Relaxed structures: CuO2

In CuO2, every Cu atom was replaced by Li, Ag or Au. Each began in the structure of CuO2, and the atoms and the lattice relaxed within its symmetry.

CuO2 (Fd-3m), spin-polarized, unstable to distortion according to a learned potential, relaxed in WC (SIESTA) (doubtful):
{"group": "Fd-3m", "origin": 2, "cell": {"a": 8.084}, "sites": [["Cu", "16c", 0, 0, 0], ["O", "32e", 0.013, 0.013, 0.237]]}

LiO2 (Fd-3m), relaxed in PBE (VASP):
{"group": "Fd-3m", "origin": 2, "cell": {"a": 9.222}, "sites": [["Li", "16d", 0, 0, 0.5], ["O", "32e", 0.0446, 0.0446, 0.7054]]}

LiO2 (Fd-3m), relaxed in WC (SIESTA):
{"group": "Fd-3m", "origin": 2, "cell": {"a": 9.192}, "sites": [["Li", "16d", 0, 0, 0.5], ["O", "32e", 0.0451, 0.0451, 0.7049]]}

AgO2 (Fd-3m), unstable to distortion according to a learned potential, relaxed in WC (SIESTA):
{"group": "Fd-3m", "origin": 2, "cell": {"a": 8.955}, "sites": [["Ag", "16d", 0, 0, 0.5], ["O", "32e", 0.0179, 0.0179, 0.7321]]}

AuO2 (Fd-3m), unstable to distortion according to a learned potential, relaxed in WC (SIESTA):
{"group": "Fd-3m", "origin": 2, "cell": {"a": 9.119}, "sites": [["Au", "16c", 0, 0, 0], ["O", "32e", 0.0207, 0.0207, 0.2293]]}

AuO2 (Fd-3m), held on the lattice of CuO2, relaxed in PBE (VASP):
{"group": "Fd-3m", "origin": 2, "cell": {"a": 8.277}, "sites": [["Au", "16c", 0, 0, 0], ["O", "32e", 0.0029, 0.0029, 0.7471]]}

AuO2 (Fd-3m), held on the lattice of CuO2, relaxed in WC (SIESTA):
{"group": "Fd-3m", "origin": 2, "cell": {"a": 8.119}, "sites": [["Au", "16c", 0, 0, 0], ["O", "32e", 0.0083, 0.0083, 0.7417]]}
